Relaxed structures: ZnGeH6

In ZnGeH6, every Ge atom was replaced by Si, Ti or Sn. Each began in the structure of ZnGeH6, and the atoms and the lattice relaxed within its symmetry.

ZnSiH6 (Imma), held on the lattice of ZnGeH6, relaxed in PBE (VASP):
{"group": "Imma", "cell": {"a": 6.458, "b": 6.734, "c": 9.428}, "sites": [["H", "4e", 0, 0.25, 0.4546], ["H", "4e", 0, 0.25, 0.8055], ["H", "16j", 0.1738, 0.0443, 0.615], ["Si", "4b", 0, 0, 0.5], ["Zn", "4d", 0.25, 0.25, 0.75]]}
